Computed properties of CoSnBi (R-3m)

This crystal was modelled from NiSnBi (R-3m) by replacing Ni by Co.

We optimised the atoms and lattice with plane-wave r2SCAN+D3(BJ) in our DFT code, keeping the symmetry. For comparison we relaxed it with the hybrid HSE06+D3(BJ) (our DFT code) and rVV10 (our DFT code).

Computing times, on virtual CPUs of a shared AMD EPYC server
Method | k-points | One run
r2SCAN+D3(BJ) (our DFT code) | 11×11×11 | 2.5 min on 1 CPU
r2SCAN+D3(BJ) (VASP) | 11×11×11 | not given
rVV10 (our DFT code) | 11×11×11 | 63 s on 1 CPU
r2SCAN+rVV10 (our DFT code) | 11×11×11 | 1.7 min on 2 CPUs
HSE06+D3(BJ) (our DFT code) | 9×9×9 | 41 s on 12 CPUs
One run is the wall time to compute the 6-atom cell from scratch, at fixed geometry with those k-points, plus any analysis of its bands, orbitals and charges, which differs between methods.

The properties listed below are for a state with no moment on Co. HSE06+D3(BJ) (our DFT code): In tests on layered crystals, this functional made a layer's own lattice about 1% too small, and put the layers about 3% too close. HSE06+D3(BJ) tends to make a metal's bands too wide and its moments too large, so a GGA is often nearer to measurement. The density of states is a broadened average over interpolated bands, and can be 20% or more from the value at the Fermi level itself.

Trigonal, R-3m (No. 166, hexagonal axes), with a = 4.251 Å, c = 24.720 Å
Co 6c (0, 0, 0.2385)
Sn 6c (0, 0, 0.1313)
Bi 6c (0, 0, 0.3825)

Formation energy (eV/atom): r2SCAN+D3(BJ) gives 0.179, HSE06+D3(BJ) gives 0.158, rVV10 gives 0.128
Volume per atom (Å³): r2SCAN+D3(BJ) gives 21.49, HSE06+D3(BJ) gives 20.06, rVV10 gives 23.03
Bulk modulus (GPa): rVV10 gives 61
Density of states at E_F (states/eV per atom): r2SCAN+D3(BJ) gives 0.59, HSE06+D3(BJ) gives 0.45, rVV10 gives 0.73
Shear modulus (GPa): rVV10 gives 23
Debye temperature from elasticity (K): rVV10 gives 183
Highest phonon at Γ (cm⁻¹): rVV10 gives 179

It has no band gap in r2SCAN+D3(BJ). It has none in HSE06+D3(BJ) either.

At 0 K, rVV10 finds no imaginary vibration at the zone centre. In r2SCAN+D3(BJ) it is unstable against its elements.